Relaxed structures: Y5PdTe4

Films of Y5PdTe4 were cut with (100) or (110) faces. Each has the bulk's composition, and bare surfaces. Indices refer to the conventional cell of the ordered crystal (I4/m). The in-plane lattice was held at the bulk's, and all atoms relaxed.

Y5PdTe4 (I4/m), relaxed in PBEsol:
{"group": "I4/m", "cell": {"a": 9.501, "c": 6.063}, "sites": [["Pd", "2b", 0, 0, 0.5], ["Te", "8h", 0.0885, 0.6922, 0], ["Y", "2a", 0, 0, 0], ["Y", "8h", 0.0985, 0.7253, 0.5]]}

Y5PdTe4 (I4/m), relaxed in r2SCAN+SOC:
{"group": "I4/m", "cell": {"a": 9.664, "c": 6.155}, "sites": [["Pd", "2b", 0, 0, 0.5], ["Te", "8h", 0.089, 0.6923, 0], ["Y", "2a", 0, 0, 0], ["Y", "8h", 0.0952, 0.7302, 0.5]]}

The (100) surface of Y5PdTe4 (I4/m), 9.5 Å film, relaxed in r2SCAN:
20
Lattice="9.6621 0 0 0 6.156 0 0 0 22.0321" pbc="T T F"
Te 0.766 0 6.441
Y 0.818 3.078 6.983
Te 7.611 3.078 7.589
Y 7.506 0 7.76
Pd 4.907 0 8.697
Y 4.802 3.078 8.77
Y 2.209 0 9.261
Te 1.874 3.078 9.724
Te 8.854 0 10.39
Y 8.647 3.078 10.767
Y 5.846 0 11.265
Te 5.639 3.078 11.642
Te 2.957 0 12.308
Y 2.622 3.078 12.771
Y 0.029 0 13.262
Pd 9.586 3.078 13.336
Y 6.987 3.078 14.272
Te 6.883 0 14.443
Y 4.013 0 15.049
Te 4.065 3.078 15.591

The (100) surface of Y5PdTe4 (I4/m), 9.5 Å film, relaxed in PBEsol:
20
Lattice="9.5008 0 0 0 6.0632 0 0 0 22.0321" pbc="T T F"
Te 0.807 0 6.494
Y 0.757 3.032 7.045
Te 7.402 3.032 7.56
Y 7.467 0 7.82
Pd 4.854 0 8.798
Y 4.69 3.032 8.807
Y 2.155 0 9.301
Te 1.806 3.032 9.762
Te 8.757 0 10.416
Y 8.407 3.032 10.658
Y 5.844 0 11.375
Te 5.494 3.032 11.616
Te 2.944 0 12.27
Y 2.596 3.032 12.731
Y 0.061 0 13.225
Pd 9.398 3.032 13.234
Y 6.784 3.032 14.212
Te 6.849 0 14.472
Y 3.993 0 14.988
Te 3.943 3.032 15.538

The (100) surface of Y5PdTe4 (I4/m), 9.5 Å film, relaxed in r2SCAN+SOC:
20
Lattice="9.6643 0 0 0 6.1548 0 0 0 22.0321" pbc="T T F"
Te 0.763 0 6.442
Y 0.82 3.077 6.984
Te 7.613 3.077 7.586
Y 7.504 0 7.763
Pd 4.908 0 8.697
Y 4.804 3.077 8.767
Y 2.213 0 9.257
Te 1.875 3.077 9.726
Te 8.857 0 10.392
Y 8.647 3.077 10.765
Y 5.849 0 11.267
Te 5.639 3.077 11.64
Te 2.957 0 12.306
Y 2.619 3.077 12.775
Y 0.028 0 13.265
Pd 9.588 3.077 13.335
Y 6.992 3.077 14.269
Te 6.884 0 14.446
Y 4.012 0 15.048
Te 4.069 3.077 15.59

The (110) surface of Y5PdTe4 (I4/m), 13.4 Å film, relaxed in r2SCAN:
20
Lattice="7.4935 0.0047 0 -2.5321 5.6111 0 0 0 25.0422" pbc="T T F"
Te 0.144 3.442 6.255
Y 1.11 0.501 6.871
Te 3.755 1.695 7.591
Y 2.538 4.522 7.973
Y -1.251 2.812 9.001
Pd 4.914 5.595 9.122
Y 2.299 1.037 10.357
Te 1.174 3.907 10.638
Y 3.88 5.128 11.545
Te 4.905 2.214 11.768
Te 1.322 0.597 13.274
Y -0.184 3.294 13.497
Te 2.521 4.515 14.404
Y 3.929 1.773 14.685
Pd -1.219 2.827 15.92
Y 4.946 5.609 16.041
Y 1.157 3.899 17.069
Te 2.472 1.116 17.451
Y 5.117 2.309 18.171
Te 3.551 4.98 18.787

The (110) surface of Y5PdTe4 (I4/m), 13.4 Å film, relaxed in PBEsol:
20
Lattice="7.3704 0.0001 0 -2.494 5.5265 0 0 0 25.0422" pbc="T T F"
Te 0.126 3.383 6.341
Y 1.144 0.516 6.942
Te 3.757 1.695 7.619
Y 2.468 4.44 8.044
Y -1.214 2.778 9.091
Pd 4.824 5.503 9.19
Y 2.297 1.036 10.368
Te 1.162 3.85 10.662
Y 3.791 5.037 11.665
Te 4.802 2.167 11.788
Te 1.321 0.596 13.254
Y -0.162 3.253 13.377
Te 2.467 4.439 14.381
Y 3.827 1.727 14.674
Pd -1.194 2.787 15.852
Y 4.843 5.512 15.951
Y 1.162 3.85 16.998
Te 2.367 1.068 17.423
Y 4.98 2.247 18.1
Te 3.504 4.907 18.702

The (110) surface of Y5PdTe4 (I4/m), 13.4 Å film, relaxed in r2SCAN+SOC:
20
Lattice="7.4946 0.0059 0 -2.5317 5.61 0 0 0 25.0422" pbc="T T F"
Te 0.15 3.444 6.254
Y 1.114 0.503 6.866
Te 3.759 1.696 7.59
Y 2.545 4.525 7.973
Y -1.25 2.812 9
Pd 4.918 5.595 9.12
Y 2.296 1.036 10.353
Te 1.175 3.906 10.637
Y 3.88 5.127 11.547
Te 4.905 2.213 11.769
Te 1.324 0.598 13.273
Y -0.183 3.294 13.495
Te 2.523 4.515 14.405
Y 3.933 1.775 14.689
Pd -1.221 2.825 15.922
Y 4.947 5.609 16.043
Y 1.152 3.896 17.069
Te 2.47 1.115 17.453
Y 5.115 2.308 18.176
Te 3.547 4.977 18.788
